Computed properties of CaAc2O4 (I4/mmm)

This crystal was modelled from MgAc2O4 (I4/mmm) by replacing Mg by Ca.

We optimised the atoms and lattice with plane-wave r2SCAN in our DFT code, keeping the symmetry. For comparison we relaxed it with the hybrid HSE06 (our DFT code), PBEsol (our DFT code) and the machine-learned potential MACE-MPA-0.

Computing times, on virtual CPUs of a shared AMD EPYC server
Method | k-points | One run
r2SCAN (our DFT code) | 10×10×10 | 1.7 min on 1 CPU
PBEsol (our DFT code) | 10×10×10 | 90 s on 1 CPU
SCAN (VASP) | 10×10×10 | not given
HSE06 (our DFT code) | 10×10×10 | 60 s on 16 CPUs
MACE-MPA-0 | n/a | under 1 s on 1 CPU
One run is the wall time to compute the 7-atom cell from scratch, at fixed geometry with those k-points, plus any analysis of its bands, orbitals and charges, which differs between methods.

A machine-learned potential finds that this structure, once disturbed, distorts and gains at least 148 meV per atom. Spin-orbit coupling is left out of the properties listed below, though the crystal holds Ac.

Tetragonal, I4/mmm (No. 139), with a = 4.296 Å, c = 12.907 Å
O 4c (0, 1/2, 0), 4e (0, 0, 0.1845)
Ca 2a (0, 0, 0)
Ac 4e (0, 0, 0.3640)

Ca has 6 O at 2.15 to 2.38 Å.

Property | r2SCAN | HSE06 | PBEsol | MACE-MPA-0
Band gap (eV) | 2.95 | 4.02 | 2.45 | n/a
Formation energy (eV/atom) | −3.260 | −3.045 | −3.038 | −3.126
Volume per atom (Å³) | 17.01 | 16.92 | 16.61 | 17.25
Harmonic-mean electron mass (m_e) | 0.524 | n/a | 0.517 | n/a
Highest TO phonon at Γ (cm⁻¹) | 643 | 642 | 642 | 632

In r2SCAN the gap is nearly direct; the valence edge is mainly O p; the conduction edge is mainly Ac d.

At 0 K, r2SCAN finds it unstable, with imaginary vibration at the zone centre (down to 116i cm⁻¹).